Relaxed structures: ZrPtSi

One point defect at a time was put into ZrPtSi: Zr vacancy; Pt-on-Zr antisite; Si-on-Pt antisite. The perfect cell has 24 atoms. Its lattice was held, and the atoms relaxed.

A neutral Zr vacancy in ZrPtSi (Pnma), 24-atom cell, relaxed in r2SCAN (VASP):
23
Lattice="-6.6325 3.9133 0 6.6325 3.9133 0 0 -3.9133 -7.5639" pbc="T T T"
Pt -2.348 -1.02 -7.081
Pt 4.285 -0.937 -7.081
Si 1.733 -0.949 -6.628
Si 1.733 2.906 -6.628
Zr -0.147 -2.935 -6.231
Zr -3.431 0.978 -5.169
Zr 3.159 0.978 -5.123
Si -1.458 -0.938 -4.754
Si -1.458 2.895 -4.754
Pt 1.007 -1.013 -4.272
Pt 1.007 2.969 -4.272
Pt -1.006 0.978 -3.28
Pt -1.008 4.892 -3.29
Si 1.499 0.978 -2.862
Si 1.551 4.892 -2.884
Zr -3.144 2.948 -2.451
Zr 3.488 2.922 -2.451
Zr 0.15 2.957 -1.311
Zr 0.15 6.826 -1.311
Si -1.76 0.978 -0.929
Si -1.788 4.892 -0.8
Pt -4.279 4.892 -0.515
Pt 2.232 4.892 -0.472

A neutral Zr vacancy in ZrPtSi (Pnma), 24-atom cell, relaxed in PBE (VASP):
23
Lattice="-6.6516 3.9244 0 6.6516 3.9244 0 0 -3.9244 -7.6077" pbc="T T T"
Pt -2.351 -1.022 -7.124
Pt 4.3 -0.941 -7.124
Si 1.729 -0.951 -6.662
Si 1.729 2.913 -6.662
Zr -0.156 -2.943 -6.27
Zr -3.454 0.981 -5.192
Zr 3.165 0.981 -5.145
Si -1.469 -0.939 -4.787
Si -1.469 2.901 -4.787
Pt 1.011 -1.014 -4.294
Pt 1.011 2.977 -4.294
Pt -1.009 0.981 -3.308
Pt -1.007 4.906 -3.322
Si 1.513 0.981 -2.874
Si 1.562 4.906 -2.888
Zr 3.503 2.925 -2.467
Zr -3.149 2.961 -2.467
Zr 0.153 2.963 -1.324
Zr 0.153 6.848 -1.324
Si -1.765 0.981 -0.942
Si -1.781 4.906 -0.811
Pt -4.297 4.906 -0.507
Pt 2.24 4.906 -0.464

A neutral Pt-on-Zr antisite in ZrPtSi (Pnma), 24-atom cell, relaxed in r2SCAN (VASP):
24
Lattice="-6.6325 3.9133 0 6.6325 3.9133 0 0 -3.9133 -7.5639" pbc="T T T"
Pt -2.369 -1.011 -7.052
Pt 4.264 -0.946 -7.052
Si 1.714 -0.939 -6.605
Pt -0.109 0.978 -6.619
Si 1.714 2.896 -6.605
Zr -0.157 -2.935 -6.21
Zr -3.418 0.978 -5.152
Zr 3.154 0.978 -5.091
Si -1.492 -0.961 -4.702
Si -1.492 2.918 -4.702
Pt 0.986 -0.997 -4.269
Pt 0.986 2.953 -4.269
Pt -1.023 0.978 -3.241
Pt -0.986 4.892 -3.238
Si 1.542 4.892 -2.895
Si 1.529 0.978 -2.832
Zr -3.152 2.937 -2.436
Zr 3.48 2.933 -2.436
Zr 0.16 2.913 -1.319
Zr 0.16 6.871 -1.319
Si -1.757 0.978 -0.9
Si -1.788 4.892 -0.838
Pt -4.257 4.892 -0.48
Pt 2.315 4.892 -0.507

A neutral Pt-on-Zr antisite in ZrPtSi (Pnma), 24-atom cell, relaxed in PBE (VASP):
24
Lattice="-6.6516 3.9244 0 6.6516 3.9244 0 0 -3.9244 -7.6077" pbc="T T T"
Pt -2.373 -1.015 -7.1
Pt 4.279 -0.947 -7.1
Si 1.715 -0.947 -6.642
Pt -0.123 0.981 -6.618
Si 1.715 2.909 -6.642
Zr -0.162 -2.943 -6.25
Zr -3.434 0.981 -5.183
Zr 3.156 0.981 -5.122
Si -1.502 -0.963 -4.736
Si -1.502 2.926 -4.736
Pt 0.994 -0.999 -4.29
Pt 0.994 2.962 -4.29
Pt -1.024 0.981 -3.268
Pt -0.991 4.906 -3.267
Si 1.552 4.906 -2.906
Si 1.537 0.981 -2.842
Zr -3.155 2.945 -2.453
Zr 3.496 2.941 -2.453
Zr 0.165 2.925 -1.324
Zr 0.165 6.886 -1.324
Si -1.755 0.981 -0.915
Si -1.788 4.906 -0.85
Pt -4.271 4.906 -0.48
Pt 2.313 4.906 -0.502

A neutral Si-on-Pt antisite in ZrPtSi (Pnma), 24-atom cell, relaxed in r2SCAN (VASP):
24
Lattice="-6.6325 3.9133 0 6.6325 3.9133 0 0 -3.9133 -7.5639" pbc="T T T"
Pt -2.34 -0.978 -7.073
Si -2.021 2.935 -6.869
Si 1.799 -0.978 -6.726
Si 1.821 2.935 -6.651
Zr -0.155 -2.982 -6.207
Zr -0.155 1.025 -6.207
Zr 3.206 0.881 -5.183
Zr -3.427 1.075 -5.183
Si -1.562 -0.978 -4.715
Si -1.413 2.935 -4.554
Pt 0.949 -0.978 -4.337
Pt 1.092 2.935 -4.257
Pt -0.989 0.945 -3.265
Pt -0.989 4.925 -3.265
Si 1.536 0.936 -2.915
Si 1.536 4.934 -2.915
Zr -3.198 2.935 -2.44
Zr 3.464 2.935 -2.443
Zr 0.132 2.935 -1.367
Zr 0.029 6.848 -1.291
Si -1.871 0.962 -0.891
Si -1.871 4.908 -0.891
Pt -4.42 4.874 -0.56
Pt 2.213 4.909 -0.56
